Relaxed structures: Ga7Al3

Films of Ga7Al3 with (110) faces were cut to different thicknesses. Each has the bulk's composition, and bare surfaces. Indices refer to the conventional cell of the ordered crystal (C2/m). On the cubic axes of the simpler crystal in which Al and Ga aren't told apart, (110) is of the type {511}. The in-plane lattice was held at the bulk's, and all atoms relaxed.

Ga7Al3 (C2/m), relaxed in r2SCAN+D4:
{"group": "C2/m", "cell": {"a": 15.132, "b": 3.927, "c": 5.816, "beta": 105.03}, "sites": [["Al", "2c", 0, 0, 0.5], ["Al", "4i", 0.2002, 0, 0.1004], ["Ga", "2a", 0, 0, 0], ["Ga", "4i", 0.0983, 0.5, 0.2989], ["Ga", "4i", 0.103, 0.5, 0.8006], ["Ga", "4i", 0.2005, 0, 0.6009]]}

The (110) surface of Ga7Al3 (C2/m), 7.7 Å film, relaxed in r2SCAN:
20
Lattice="5.8582 0.0713 0 -2.0945 7.5915 0 0 0 19.9032" pbc="T T F"
Ga 0.471 5.256 6.332
Ga 3.304 5.368 6.378
Ga 5.675 0.293 7.477
Ga 3.241 2.769 7.472
Al 0.659 7.607 7.614
Al 0.305 2.927 7.661
Al -1.036 5.33 8.632
Ga 1.928 5.251 8.709
Ga 1.241 0.119 9.946
Ga 4.146 0.341 9.921
Ga 1.75 2.749 9.982
Ga 4.655 2.971 9.957
Ga 1.874 5.43 11.194
Al -1.021 5.28 11.272
Al 5.591 0.162 12.242
Al 3.143 3.074 12.289
Ga 2.655 0.32 12.431
Ga 0.22 2.797 12.426
Ga 0.497 5.313 13.525
Ga 3.331 5.425 13.572

The (110) surface of Ga7Al3 (C2/m), 7.7 Å film, relaxed in PBEsol:
20
Lattice="5.8876 0.0873 0 -2.0847 7.6182 0 0 0 19.9032" pbc="T T F"
Ga 0.513 5.287 6.342
Ga 3.369 5.369 6.384
Ga 5.586 0.309 7.491
Ga 3.354 2.772 7.495
Al 2.653 0.068 7.614
Al 0.411 2.904 7.655
Al -0.983 5.331 8.639
Ga 1.994 5.316 8.707
Ga 1.153 0.152 9.943
Ga 4.081 0.356 9.927
Ga 1.852 2.762 9.977
Ga 4.781 2.966 9.96
Ga 1.855 5.42 11.196
Al -1.056 5.318 11.264
Al 5.523 0.214 12.248
Al 3.28 3.05 12.289
Ga 2.58 0.346 12.408
Ga 0.348 2.809 12.412
Ga 0.48 5.367 13.52
Ga 3.335 5.45 13.561

The (110) surface of Ga7Al3 (C2/m), 7.7 Å film, relaxed in r2SCAN+D4:
20
Lattice="5.8136 0.0805 0 -2.066 7.5396 0 0 0 19.9032" pbc="T T F"
Ga 0.473 5.221 6.335
Ga 3.294 5.334 6.377
Ga 5.609 0.294 7.483
Ga 3.248 2.759 7.486
Al 0.64 7.575 7.61
Al 0.336 2.892 7.663
Al -1.019 5.288 8.634
Ga 1.918 5.223 8.71
Ga 1.207 0.125 9.943
Ga 4.094 0.347 9.915
Ga 1.762 2.732 9.988
Ga 4.649 2.954 9.961
Ga 1.872 5.396 11.193
Al -1.004 5.251 11.269
Al 5.52 0.187 12.24
Al 3.15 3.044 12.293
Ga 2.608 0.321 12.417
Ga 0.247 2.785 12.42
Ga 0.496 5.285 13.526
Ga 3.317 5.399 13.568

The (110) surface of Ga7Al3 (C2/m), 11.5 Å film, relaxed in r2SCAN:
30
Lattice="5.8582 0.0713 0 -2.0945 7.5915 0 0 0 23.7322" pbc="T T F"
Ga 2.59 5.313 6.623
Ga -0.17 5.475 6.698
Ga 3.079 2.675 7.25
Al 0.097 2.848 7.439
Ga 0.327 0.027 7.514
Al 1.265 7.63 7.821
Al 4.061 4.973 8.899
Ga 1.201 4.947 9.058
Ga 1.601 2.154 9.567
Ga 4.452 2.424 9.655
Ga -0.369 7.094 9.991
Ga 2.688 7.383 10.172
Al -0.393 4.635 11.275
Ga 2.631 4.717 11.279
Ga 0.025 2.012 11.866
Al 2.954 2.048 11.866
Al -1.652 6.981 12.457
Ga 1.183 6.971 12.453
Ga 1.126 4.305 13.561
Ga 4.183 4.593 13.742
Ga 1.457 1.672 14.077
Ga 4.307 1.941 14.165
Ga 2.613 6.74 14.674
Al -0.248 6.714 14.834
Al 2.549 4.057 15.911
Ga -0.277 3.997 16.219
Al -0.047 1.176 16.293
Ga 2.829 1.421 16.482
Ga 3.984 6.212 17.034
Ga 1.224 6.374 17.11

The (110) surface of Ga7Al3 (C2/m), 11.5 Å film, relaxed in PBEsol:
30
Lattice="5.8876 0.0873 0 -2.0847 7.6182 0 0 0 23.7322" pbc="T T F"
Ga 2.637 5.886 6.692
Ga -0.212 5.931 6.761
Ga 2.95 3.194 7.232
Al 0.002 3.268 7.408
Ga 0.213 0.533 7.615
Al 3.208 0.537 7.849
Ga 1.275 5.249 9.044
Al 4.126 5.287 8.963
Ga 1.533 2.477 9.587
Ga 4.438 2.658 9.636
Ga -0.365 7.393 10.075
Ga 2.638 7.576 10.135
Al -0.243 4.731 11.284
Ga 2.716 4.769 11.298
Ga 0.031 2.021 11.866
Al 2.974 2.064 11.866
Al -1.78 6.929 12.448
Ga 1.148 6.978 12.434
Ga 1.226 4.171 13.597
Ga 4.229 4.354 13.657
Ga 1.51 1.471 14.096
Ga 4.416 1.652 14.145
Ga 2.589 6.498 14.688
Al -0.262 6.46 14.769
Al 2.741 3.592 15.883
Ga -0.152 3.509 16.117
Al 0.059 0.774 16.325
Ga 2.999 0.935 16.5
Ga 4.076 5.816 16.972
Ga 1.227 5.861 17.04

The (110) surface of Ga7Al3 (C2/m), 11.5 Å film, relaxed in r2SCAN+D4:
30
Lattice="5.8136 0.0805 0 -2.066 7.5396 0 0 0 23.7322" pbc="T T F"
Ga 2.606 5.373 6.636
Ga -0.174 5.47 6.682
Ga 3.031 2.736 7.268
Al 0.08 2.861 7.44
Ga 0.334 0.088 7.544
Al 3.31 0.1 7.815
Al 4.056 5.02 8.923
Ga 1.197 4.975 9.048
Ga 1.572 2.219 9.586
Ga 4.413 2.47 9.667
Ga -0.337 7.126 10.036
Ga 2.665 7.378 10.158
Al -0.343 4.632 11.28
Ga 2.625 4.703 11.278
Ga 0.028 1.999 11.866
Al 2.935 2.04 11.866
Al -1.666 6.907 12.452
Ga 1.179 6.915 12.454
Ga 1.139 4.241 13.574
Ga 4.141 4.493 13.696
Ga 1.457 1.609 14.066
Ga 4.298 1.861 14.147
Ga 2.607 6.644 14.684
Al -0.252 6.599 14.809
Al 2.56 3.979 15.917
Ga -0.277 3.911 16.188
Al -0.024 1.138 16.292
Ga 2.839 1.344 16.465
Ga 3.978 6.149 17.05
Ga 1.198 6.246 17.096

The (110) surface of Ga7Al3 (C2/m), 15.3 Å film, relaxed in r2SCAN:
40
Lattice="5.8582 0.0713 0 -2.0945 7.5915 0 0 0 27.5613" pbc="T T F"
Ga -0.086 5.975 6.602
Ga 2.692 5.951 6.593
Ga 3.106 3.254 7.187
Al 0.069 3.32 7.407
Ga 0.37 0.516 7.599
Al 3.289 0.587 7.903
Al 4.179 5.434 8.868
Ga 1.271 5.424 8.967
Ga 1.579 2.594 9.529
Ga 4.386 2.837 9.672
Ga 4.703 0.086 10.207
Ga -0.422 7.502 10.178
Al -0.27 4.837 11.197
Ga 2.646 4.893 11.184
Ga 0.021 2.04 11.831
Al 2.89 2.046 11.867
Ga 1.031 6.88 12.552
Al 3.978 6.855 12.613
Ga 4.27 4.013 13.419
Ga 1.352 3.957 13.46
Ga 1.651 1.089 14.143
Ga 4.569 1.145 14.101
Al -0.152 5.838 14.949
Ga 2.795 5.813 15.01
Ga 0.042 2.991 15.731
Al 3.032 3.056 15.694
Al 0.333 0.193 16.365
Ga 3.275 0.209 16.377
Ga 1.218 5.016 17.354
Ga 4.249 5.191 17.383
Ga 1.536 2.265 17.889
Ga 4.342 2.507 18.032
Ga 2.555 7.27 18.594
Al -0.353 7.259 18.693
Al 2.632 4.515 19.659
Ga -0.307 4.514 19.962
Al -0.007 1.711 20.154
Ga 2.815 1.848 20.374
Ga 1.135 6.742 20.969
Ga 3.913 6.718 20.959

The (110) surface of Ga7Al3 (C2/m), 15.3 Å film, relaxed in PBEsol:
40
Lattice="5.8876 0.0873 0 -2.0847 7.6182 0 0 0 27.5613" pbc="T T F"
Ga -0.18 6.096 6.646
Ga 2.673 6.129 6.637
Ga 2.967 3.39 7.233
Al 0.003 3.427 7.405
Ga 0.278 0.646 7.734
Al 3.213 0.679 7.935
Al 4.186 5.485 8.902
Ga 1.279 5.466 8.972
Ga 1.535 2.67 9.597
Ga 4.403 2.818 9.646
Ga -0.401 7.527 10.231
Ga 2.612 7.67 10.231
Al -0.203 4.795 11.193
Ga 2.74 4.842 11.188
Ga 0.056 1.989 11.858
Al 2.981 2.002 11.875
Al -1.816 6.777 12.613
Ga 1.14 6.83 12.594
Ga 1.373 3.955 13.446
Ga 4.308 4.048 13.436
Ga 1.656 1.091 14.126
Ga 4.591 1.185 14.115
Al -0.192 5.893 14.948
Ga 2.74 5.927 14.967
Ga 0.02 3.063 15.703
Al 2.983 3.137 15.686
Al 0.279 0.257 16.369
Ga 3.225 0.297 16.373
Ga 1.267 5.087 17.33
Ga 4.28 5.23 17.33
Ga 1.561 2.321 17.915
Ga 4.429 2.469 17.964
Ga 2.6 7.292 18.59
Al -0.306 7.273 18.659
Al 2.751 4.461 19.626
Ga -0.202 4.406 19.828
Al 0.073 1.625 20.156
Ga 2.997 1.75 20.328
Ga 1.206 6.629 20.924
Ga 4.059 6.662 20.915

The (110) surface of Ga7Al3 (C2/m), 15.3 Å film, relaxed in r2SCAN+D4:
40
Lattice="5.8136 0.0805 0 -2.066 7.5396 0 0 0 27.5613" pbc="T T F"
Ga -0.099 5.96 6.611
Ga 2.684 5.951 6.611
Ga 3.051 3.254 7.206
Al 0.069 3.309 7.412
Ga 0.366 0.535 7.67
Al 3.266 0.6 7.925
Al 4.164 5.416 8.889
Ga 1.269 5.399 8.977
Ga 1.552 2.6 9.566
Ga 4.361 2.819 9.676
Ga 4.66 0.087 10.238
Ga -0.391 7.459 10.218
Al -0.231 4.793 11.205
Ga 2.666 4.846 11.186
Ga 0.032 2.011 11.845
Al 2.896 2.016 11.874
Al -1.821 6.734 12.614
Ga 1.08 6.807 12.582
Ga 4.247 3.998 13.42
Ga 1.352 3.916 13.45
Ga 1.637 1.081 14.141
Ga 4.532 1.163 14.111
Al -0.174 5.804 14.947
Ga 2.738 5.811 14.979
Ga 0.039 2.988 15.716
Al 2.988 3.063 15.687
Al 0.301 0.206 16.356
Ga 3.218 0.233 16.375
Ga 1.224 4.992 17.324
Ga 4.209 5.159 17.344
Ga 1.523 2.26 17.886
Ga 4.332 2.479 17.995
Ga 2.549 7.22 18.584
Al -0.345 7.203 18.673
Al 2.618 4.479 19.636
Ga -0.296 4.464 19.891
Al 0.002 1.689 20.149
Ga 2.833 1.825 20.355
Ga 1.135 6.668 20.95
Ga 3.917 6.659 20.95
